Relaxed structures: Ag2TeI4

Films of Ag2TeI4 were cut with (100) or (101) faces. Each has the bulk's composition, and bare surfaces. Indices refer to the conventional cell of the ordered crystal (I4/m). The in-plane lattice was held at the bulk's, and all atoms relaxed.

Ag2TeI4 (I4/m), relaxed in PBEsol (VASP):
{"group": "I4/m", "cell": {"a": 8.002, "c": 7.57}, "sites": [["Ag", "4d", 0, 0.5, 0.25], ["I", "8h", 0.1792, 0.6874, 0.5], ["Te", "2a", 0, 0, 0]]}

The (100) surface of Ag2TeI4 (I4/m), 12.0 Å film, relaxed in HSE06 (VASP):
21
Lattice="8.4035 0 0 0 7.8661 0 0 0 23.9999" pbc="T T F"
I 1.541 0 6.133
I 6.881 3.933 6.616
Ag 0.27 1.862 7.687
Ag 0.27 6.004 7.687
Te 4.386 3.933 8.066
I 1.602 3.933 9.269
I 7.023 0 9.383
I 2.6 0 10.542
I 5.602 3.933 10.516
Te 0 0 12
Ag 4.202 1.823 12
Ag 4.202 6.043 12
I 5.804 0 13.458
I 2.801 3.933 13.483
I 1.381 0 14.617
I 6.802 3.933 14.731
Te 4.018 3.933 15.934
Ag 8.133 1.862 16.313
Ag 8.133 6.004 16.313
I 1.523 3.933 17.384
I 6.863 0 17.867

The (100) surface of Ag2TeI4 (I4/m), 12.0 Å film, relaxed in PBEsol (VASP):
21
Lattice="8.0019 0 0 0 7.5704 0 0 0 23.9999" pbc="T T F"
I 1.632 0 6.449
I 6.609 3.785 6.744
Ag 0.238 1.79 7.936
Ag 0.238 5.78 7.936
Te 4.157 3.785 8.293
I 6.523 0 9.434
I 1.426 3.785 9.607
I 2.535 0 10.426
I 5.506 3.785 10.711
Te 0 0 12
Ag 4.001 1.748 12
Ag 4.001 5.823 12
I 2.496 3.785 13.289
I 5.466 0 13.574
I 6.576 3.785 14.393
I 1.479 0 14.566
Te 3.844 3.785 15.707
Ag 7.764 1.79 16.064
Ag 7.764 5.78 16.064
I 1.392 3.785 17.256
I 6.37 0 17.551

The (101) surface of Ag2TeI4 (I4/m), 11.0 Å film, relaxed in HSE06 (VASP):
14
Lattice="7.1258 0.0174 0 -2.1872 6.7819 0 0 0 22.0282" pbc="T T F"
I 2.882 1.328 6.234
I 4.531 4.974 7.117
Ag 5.121 0.507 7.591
Te 2.183 3.412 8.059
I -0.161 1.962 9.188
Ag -1.341 6.053 9.469
I 1.466 5.79 9.92
I 5.171 4.968 12.109
Ag 0.852 4.689 12.559
I 1.86 1.997 12.841
Te 6.641 0.564 13.969
Ag 3.703 3.47 14.437
I 2.106 5.785 14.911
I 5.942 2.649 15.795

The (101) surface of Ag2TeI4 (I4/m), 11.0 Å film, relaxed in PBEsol (VASP):
14
Lattice="6.8076 0.0003 0 -2.105 6.474 0 0 0 22.0282" pbc="T T F"
I 2.718 1.135 6.389
I 4.522 4.727 7.112
Ag 4.947 0.383 7.709
Te 2.113 3.309 8.184
I -0.264 1.983 9.35
Ag -1.306 5.858 9.474
I 1.43 5.641 10.059
I 4.886 4.607 11.97
Ag 0.814 4.388 12.554
I 1.878 1.79 12.678
Te 6.308 0.464 13.844
Ag 3.474 3.39 14.319
I 1.794 5.521 14.916
I 5.703 2.638 15.639

The (101) surface of Ag2TeI4 (I4/m), 11.0 Å film, relaxed in r2SCAN (VASP):
14
Lattice="6.977 0.0005 0 -2.1572 6.6352 0 0 0 22.0282" pbc="T T F"
I 2.744 1.221 6.262
I 4.53 4.873 7.069
Ag 5.023 0.486 7.579
Te 2.134 3.372 8.106
I -0.245 1.986 9.274
Ag -1.318 5.957 9.46
I 1.474 5.754 9.995
I 5 4.749 12.033
Ag 0.815 4.545 12.568
I 1.899 1.881 12.754
Te 6.496 0.495 13.922
Ag 3.608 3.381 14.449
I 1.943 5.629 14.959
I 5.887 2.646 15.766
